Relaxed structures: SiP

The crystal structure of SiP was changed from R-3m to P-3m1 or R3m. The composition was held, and the atoms and the lattice relaxed within each structure's symmetry.

SiP (R3m), relaxed in LDA (ABINIT):
{"group": "R3m", "cell": {"a": 3.48, "c": 22.179}, "sites": [["P", "3a", 0, 0, 0.5212], ["P", "3a", 0, 0, 0.7181], ["Si", "3a", 0, 0, 0.0059], ["Si", "3a", 0, 0, 0.9002]]}
